Trigonal AgTlGeF6 from first principles

The starting structure is a calculated one from the Alexandria database (agm005074701).

r2SCAN: meta-GGA DFT (our DFT code), gave the structure
HSE06: hybrid DFT (VASP), at the r2SCAN geometry
PBEsol: plane-wave DFT (our DFT code), relaxed for itself

Computing times, on virtual CPUs of a shared AMD EPYC server
Method | k-points | One run
r2SCAN (our DFT code) | 5×5×5 | 36 s on 1 CPU
PBEsol (our DFT code) | 5×5×5 | 19 s on 1 CPU
mBJ (VASP) | 5×5×5 | not given
LMBJ (VASP) | 5×5×5 | not given
HSE06 (VASP) | 3×3×3 | not given
DD-r2SCANH (VASP) | 3×3×3 | not given
HSE06+BSE (VASP) | 5×5×5 | not given
One run is the wall time to compute the 9-atom cell from scratch, at fixed geometry with those k-points, plus any analysis of its bands, orbitals and charges, which differs between methods. One run of DD-r2SCANH (VASP) leaves out the run for its permittivity. The time of a method with +BSE in its name includes its semilocal bands and screening, but not the run whose gap it borrows.

Spin-orbit coupling is left out of the properties listed below, though the crystal holds Tl.

{"space_group": "P312 (No. 149)", "abc_angstrom": [5.885, 5.885, 5.355], "angles": [90, 90, 120], "sites": [["F", "6l", 0.6619, 0.0791, 0.3066], ["Ge", "1f", 0.6667, 0.3333, 0.5], ["Ag", "1d", 0.3333, 0.6667, 0.5], ["Tl", "1a", 0, 0, 0]]}

Property | Method and value
Band gap (eV) | r2SCAN gives 3.64, HSE06 gives 5.08, PBEsol gives 2.93
Formation energy (eV/atom) | r2SCAN gives −2.235, PBEsol gives −2.013
Volume per atom (Å³) | r2SCAN gives 17.84, PBEsol gives 17.93
Bulk modulus (GPa) | PBEsol gives 26
Harmonic-mean electron mass (m_e) | r2SCAN gives 0.622, PBEsol gives 0.610
Long-wavelength refractive index | r2SCAN gives 1.53, PBEsol gives 1.58

In r2SCAN the gap is direct; the valence edge is mainly Ag d. The hybrid DD-r2SCANH in the program VASP disagrees on the band gap, giving 7.73 eV. LMBJ in the program VASP disagrees on the harmonic-mean electron mass, giving 0.784 m_e. Excitons were added by the Bethe-Salpeter equation (HSE06+BSE, in VASP), on PBEsol bands moved rigidly to the gap of HSE06. In tests, such excitons' binding energies lay up to 35% above those of published calculations. The ions are held still. In a polar crystal their screening weakens the real binding, at times severalfold if it is well under 1 eV. The equation's k-mesh and limited bands can put its refractive index 5% off, or 10% near the absorption edge. HSE06's gap is often 1 to 3 eV too narrow in a wide-gap crystal, and about 1 eV in a thin film, which puts the excitons too low by as much, and an index up to 15% too high. In HSE06+BSE, the lowest direct exciton's binding energy is 2.46 eV and the mean refractive index at 589 nm is 1.66. The binding energy counts from the smallest direct gap, and that exciton is dark or weak.

At 0 K, r2SCAN finds it unstable, with imaginary vibration at the zone centre (down to 25i cm⁻¹).